Relaxed structures: Cu2CdTiSe2Te2

In Cu2CdTiSe2Te2, every Ti atom was replaced by Ge or Hf. Each began in the structure of Cu2CdTiSe2Te2, and the atoms and the lattice relaxed within its symmetry.

Cu2CdGeSe2Te2 (Fmm2), relaxed in PBEsol (GPAW):
{"group": "Fmm2", "cell": {"a": 8.377, "b": 8.413, "c": 11.453}, "sites": [["Cd", "4a", 0, 0, 0.2284], ["Cu", "8b", 0.25, 0.25, 0.0011], ["Ge", "4a", 0, 0, 0.7339], ["Se", "8d", 0.2312, 0, 0.6027], ["Te", "8c", 0, 0.2396, 0.8779]]}

Cu2CdHfSe2Te2 (Fmm2), relaxed in PBEsol (GPAW):
{"group": "Fmm2", "cell": {"a": 8.397, "b": 8.499, "c": 11.769}, "sites": [["Cd", "4a", 0, 0, 0.7632], ["Cu", "8b", 0.25, 0.25, 0.4984], ["Hf", "4a", 0, 0, 0.2788], ["Se", "8c", 0, 0.2485, 0.3972], ["Te", "8d", 0.2372, 0, 0.1206]]}

Cu2CdHfSe2Te2 (Fmm2), held on the lattice of Cu2CdTiSe2Te2, relaxed in r2SCAN (VASP):
{"group": "Fmm2", "cell": {"a": 8.421, "b": 8.453, "c": 11.692}, "sites": [["Cd", "4a", 0, 0, 0.7641], ["Cu", "8b", 0.25, 0.25, 0.4975], ["Hf", "4a", 0, 0, 0.2777], ["Se", "8c", 0, 0.2466, 0.3976], ["Te", "8d", 0.2377, 0, 0.1211]]}

Cu2CdHfSe2Te2 (Fmm2), held on the lattice of Cu2CdTiSe2Te2, relaxed in PBEsol (GPAW):
{"group": "Fmm2", "cell": {"a": 8.309, "b": 8.357, "c": 11.6}, "sites": [["Cd", "4a", 0, 0, 0.761], ["Cu", "8b", 0.25, 0.25, 0.4974], ["Hf", "4a", 0, 0, 0.2808], ["Se", "8c", 0, 0.248, 0.8984], ["Te", "8d", 0.2361, 0, 0.1204]]}
